Relaxed structures: HfZrO4

Biaxial strain was applied to HfZrO4 in the (001) plane. Positive strain is tensile. Indices refer to the conventional cell of the ordered crystal (Pc). The atoms and the rest of the lattice relaxed, so that the only stress is the imposed one.

HfZrO4 (Pc), -0.5% biaxial strain in the (001) plane, relaxed in r2SCAN (VASP):
{"group": "Pc", "cell": {"a": 5.018, "b": 5.227, "c": 5.084, "beta": 90.43}, "sites": [["Hf", "2a", 0.7304, 0.2172, 0.241], ["O", "2a", 0.0693, 0.3813, 0.3755], ["O", "2a", 0.464, 0.0174, 0.4915], ["O", "2a", 0.5425, 0.4834, 0.9902], ["O", "2a", 0.9289, 0.1149, 0.8861], ["Zr", "2a", 0.2649, 0.2808, 0.7418]]}

HfZrO4 (Pc), -1% biaxial strain in the (001) plane, relaxed in r2SCAN (VASP):
{"group": "Pc", "cell": {"a": 4.993, "b": 5.201, "c": 5.101, "beta": 90.43}, "sites": [["Hf", "2a", 0.7298, 0.217, 0.2414], ["O", "2a", 0.0705, 0.3805, 0.3745], ["O", "2a", 0.4625, 0.0159, 0.4918], ["O", "2a", 0.5439, 0.485, 0.9906], ["O", "2a", 0.9278, 0.1156, 0.8855], ["Zr", "2a", 0.2654, 0.281, 0.7421]]}

HfZrO4 (Pc), -1.5% biaxial strain in the (001) plane, relaxed in r2SCAN (VASP):
{"group": "Pc", "cell": {"a": 4.968, "b": 5.174, "c": 5.118, "beta": 90.43}, "sites": [["Hf", "2a", 0.7293, 0.2168, 0.2418], ["O", "2a", 0.0718, 0.3796, 0.3736], ["O", "2a", 0.4612, 0.0145, 0.4922], ["O", "2a", 0.5453, 0.4865, 0.9909], ["O", "2a", 0.9268, 0.1163, 0.885], ["Zr", "2a", 0.2658, 0.2813, 0.7424]]}

HfZrO4 (Pc), -1.5% biaxial strain in the (001) plane, other dimensions held, relaxed in r2SCAN (VASP):
{"group": "Pc", "cell": {"a": 4.968, "b": 5.174, "c": 5.069, "beta": 90.43}, "sites": [["Hf", "2a", 0.7291, 0.2169, 0.2429], ["O", "2a", 0.0736, 0.3779, 0.3716], ["O", "2a", 0.4604, 0.0134, 0.4933], ["O", "2a", 0.5461, 0.4877, 0.992], ["O", "2a", 0.9248, 0.118, 0.8825], ["Zr", "2a", 0.266, 0.2813, 0.7436]]}
